Relaxed structures: La2Ni2GeSi

In La2Ni2GeSi, every La atom was replaced by Y or Lu. Each began in the structure of La2Ni2GeSi, and the atoms and the lattice relaxed within its symmetry.

La2Ni2GeSi (P-6m2), relaxed in PBEsol (our DFT code):
{"group": "P-6m2", "cell": {"a": 4.051, "c": 8.534}, "sites": [["Ge", "1d", "1/3", "2/3", 0.5], ["La", "2g", 0, 0, 0.2473], ["Ni", "1c", "1/3", "2/3", 0], ["Ni", "1f", "2/3", "1/3", 0.5], ["Si", "1e", "2/3", "1/3", 0]]}

La2Ni2GeSi (P-6m2), relaxed in SG4 (VASP):
{"group": "P-6m2", "cell": {"a": 4.057, "c": 8.499}, "sites": [["Ge", "1d", "1/3", "2/3", 0.5], ["La", "2g", 0, 0, 0.2472], ["Ni", "1c", "1/3", "2/3", 0], ["Ni", "1f", "2/3", "1/3", 0.5], ["Si", "1e", "2/3", "1/3", 0]]}

Y2Ni2GeSi (P-6m2), unstable to distortion according to a learned potential, relaxed in SG4 (VASP):
{"group": "P-6m2", "cell": {"a": 4.105, "c": 7.184}, "sites": [["Ge", "1d", "1/3", "2/3", 0.5], ["Ni", "1c", "1/3", "2/3", 0], ["Ni", "1f", "2/3", "1/3", 0.5], ["Si", "1e", "2/3", "1/3", 0], ["Y", "2g", 0, 0, 0.2478]]}

Lu2Ni2GeSi (P-6m2), unstable to distortion according to a learned potential, relaxed in SG4 (VASP):
{"group": "P-6m2", "cell": {"a": 4.103, "c": 6.734}, "sites": [["Ge", "1d", "1/3", "2/3", 0.5], ["Lu", "2g", 0, 0, 0.2478], ["Ni", "1c", "1/3", "2/3", 0], ["Ni", "1f", "2/3", "1/3", 0.5], ["Si", "1e", "2/3", "1/3", 0]]}

Lu2Ni2GeSi (P-6m2), held on the lattice of La2Ni2GeSi, relaxed in PBEsol (our DFT code):
{"group": "P-6m2", "cell": {"a": 4.051, "c": 8.534}, "sites": [["Ge", "1d", "1/3", "2/3", 0.5], ["Lu", "2g", 0, 0, 0.2412], ["Ni", "1c", "1/3", "2/3", 0], ["Ni", "1f", "2/3", "1/3", 0.5], ["Si", "1e", "2/3", "1/3", 0]]}

Lu2Ni2GeSi (P-6m2), held on the lattice of La2Ni2GeSi, relaxed in SG4 (VASP):
{"group": "P-6m2", "cell": {"a": 4.057, "c": 8.499}, "sites": [["Ge", "1d", "1/3", "2/3", 0.5], ["Lu", "2g", 0, 0, 0.2418], ["Ni", "1c", "1/3", "2/3", 0], ["Ni", "1f", "2/3", "1/3", 0.5], ["Si", "1e", "2/3", "1/3", 0]]}
